Relaxed structures: In3Ga2Te5

Films of In3Ga2Te5 with (110) faces were cut to different thicknesses. Each has the bulk's composition, and bare surfaces. Indices refer to the conventional cell of the ordered crystal (I4/mmm). On the cubic axes of the simpler crystal in which Ga and In aren't told apart, (110) is of the type {100}. The in-plane lattice was held at the bulk's, and all atoms relaxed.

The (110) surface of In3Ga2Te5 (I4/mmm), 6.1 Å film, relaxed in r2SCAN:
20
Lattice="6.1312 0 0 -3.0656 15.1191 0 0 0 16.028" pbc="T T F"
Te 3.066 0 6.278
Te 3.066 5.994 6.292
Te 0 9.126 6.292
Te 0 3.003 6.387
Te 3.066 12.116 6.387
In 0 6.049 6.738
In 3.066 9.071 6.738
In 0 0 6.758
Ga 3.066 2.961 6.808
Ga 0 12.158 6.808
Ga 0 2.961 9.22
Ga 3.066 12.158 9.22
In 3.066 0 9.27
In 3.066 6.049 9.29
In 0 9.071 9.29
Te 3.066 3.003 9.641
Te 0 12.116 9.641
Te 0 5.994 9.736
Te 3.066 9.126 9.736
Te 0 0 9.75

The (110) surface of In3Ga2Te5 (I4/mmm), 12.1 Å film, relaxed in r2SCAN:
40
Lattice="6.1312 0 0 -3.0656 15.1191 0 0 0 22.0841" pbc="T T F"
Te 3.066 0 6.081
Te 3.066 5.979 6.075
Te 0 9.14 6.075
Te 0 2.999 6.174
Te 3.066 12.121 6.174
In 0 0 6.49
In 0 6.059 6.454
In 3.066 9.06 6.454
Ga 3.066 2.952 6.587
Ga 0 12.167 6.587
In 3.066 0 9.14
Ga 0 2.966 9.059
In 3.066 6.048 9.136
In 0 9.071 9.136
Ga 3.066 12.153 9.059
Te 3.066 3.009 9.405
Te 0 12.11 9.405
Te 0 0 9.484
Te 0 6.004 9.456
Te 3.066 9.115 9.456
Te 3.066 0 12.6
Te 3.066 6.004 12.628
Te 0 9.115 12.628
Te 0 3.009 12.679
Te 3.066 12.11 12.679
In 0 0 12.944
In 0 6.048 12.948
In 3.066 9.071 12.948
Ga 3.066 2.966 13.025
Ga 0 12.153 13.025
Ga 0 2.952 15.497
Ga 3.066 12.167 15.497
In 3.066 0 15.594
In 3.066 6.059 15.63
In 0 9.06 15.63
Te 3.066 2.999 15.91
Te 0 12.121 15.91
Te 0 0 16.003
Te 0 5.979 16.009
Te 3.066 9.14 16.009
